Relaxed structures: Hf2RuNi

Films of Hf2RuNi with (110) faces were cut to different thicknesses. Each has the bulk's composition, and bare surfaces. The in-plane lattice was held at the bulk's, and all atoms relaxed.

The (110) surface of Hf2RuNi (P4/mmm), 4.5 Å film, relaxed in PBE (Quantum ESPRESSO):
8
Lattice="6.4797 0 0 0 4.5314 0 0 0 15.2638" pbc="T T F"
Hf 1.571 2.266 6.501
Hf 4.909 2.266 6.501
Ru 0 0 6.66
Ni 3.24 0 6.837
Ni 3.24 2.266 8.426
Ru 0 2.266 8.604
Hf 1.571 0 8.763
Hf 4.909 0 8.763

The (110) surface of Hf2RuNi (P4/mmm), 6.8 Å film, relaxed in PBE (Quantum ESPRESSO):
12
Lattice="6.4797 0 0 0 4.5314 0 0 0 17.5277" pbc="T T F"
Hf 1.583 2.266 6.471
Hf 4.896 2.266 6.471
Ru 0 0 6.642
Ni 3.24 0 6.727
Hf 1.618 0 8.764
Hf 4.862 0 8.764
Ru 0 2.266 8.764
Ni 3.24 2.266 8.764
Ni 3.24 0 10.801
Ru 0 0 10.886
Hf 1.583 2.266 11.057
Hf 4.896 2.266 11.057

The (110) surface of Hf2RuNi (P4/mmm), 9.1 Å film, relaxed in PBE (Quantum ESPRESSO):
16
Lattice="6.4797 0 0 0 4.5314 0 0 0 19.7915" pbc="T T F"
Hf 1.577 2.266 6.423
Hf 4.903 2.266 6.423
Ru 0 0 6.662
Ni 3.24 0 6.715
Ni 3.24 2.266 8.465
Hf 1.633 0 8.746
Hf 4.847 0 8.746
Ru 0 2.266 8.76
Ru 0 0 11.031
Hf 1.633 2.266 11.046
Hf 4.847 2.266 11.046
Ni 3.24 0 11.327
Ru 0 2.266 13.129
Ni 3.24 2.266 13.076
Hf 1.577 0 13.369
Hf 4.903 0 13.369
